YHfN (P-6m2)

This crystal was derived from ScZrN (P-6m2) by replacing Zr by Hf, then replacing Sc by Y.

Method
We optimised the atoms and lattice with plane-wave r2SCAN in our DFT code, keeping the symmetry. For comparison we relaxed it with the hybrid HSE06 (our DFT code), PBEsol (our DFT code) and the machine-learned potential SevenNet-l3i5.

Computing times, on virtual CPUs of a shared AMD EPYC server
Method | k-points | One run
r2SCAN (our DFT code) | 15×15×4 | 67 s on 1 CPU
PBEsol (our DFT code) | 15×15×4 | 41 s on 1 CPU
r2SCAN+SOC (our DFT code) | 15×15×4 | 2.4 min on 1 CPU
rMS-RPBEl (VASP) | 15×15×4 | not given
HSE06 (our DFT code) | 12×12×3 | 46 s on 6 CPUs
SevenNet-l3i5 | n/a | under 1 s on 1 CPU
One run is the wall time to compute the 6-atom cell from scratch, at fixed geometry with those k-points, plus any analysis of its bands, orbitals and charges, which differs between methods.

HSE06 tends to make a metal's bands too wide and its moments too large, so a GGA is often nearer to measurement. The density of states is a broadened average over interpolated bands, and can be 20% or more from the value at the Fermi level itself.

Properties
Property | Method and value
Formation energy (eV/atom) | r2SCAN gives −1.154, HSE06 gives −1.078, PBEsol gives −1.140, SevenNet-l3i5 gives −1.000
Volume per atom (Å³) | r2SCAN gives 17.56, HSE06 gives 17.56, PBEsol gives 17.08, SevenNet-l3i5 gives 17.89
Bulk modulus (GPa) | HSE06 gives 122, PBEsol gives 121
Density of states at E_F (states/eV per atom) | r2SCAN gives 0.39, HSE06 gives 0.26, PBEsol gives 0.42
Shear modulus (GPa) | HSE06 gives 83, PBEsol gives 77
Debye temperature from elasticity (K) | HSE06 gives 388, PBEsol gives 371
Highest phonon at Γ (cm⁻¹) | r2SCAN gives 551, HSE06 gives 558, PBEsol gives 564, SevenNet-l3i5 gives 300

It has no band gap in r2SCAN, and the states at the Fermi level are mainly Hf d and Y d. It has none in HSE06 either.

Stability
At 0 K, r2SCAN finds no imaginary vibration at the zone centre, though SevenNet-l3i5 finds a vibration that is very soft or unstable.

Structure
The crystal is hexagonal (P-6m2). Its primitive cell in POSCAR format:
YHfN
1.0
0 -2.8586 1.6504
0 2.8586 1.6504
-11.1682 0 0
N Y Hf
2 2 2
Direct
0.6667 0.3333 0.1194
0.6667 0.3333 0.8806
0 0 0.2429
0 0 0.7571
0.3333 0.6667 0
0.3333 0.6667 0.5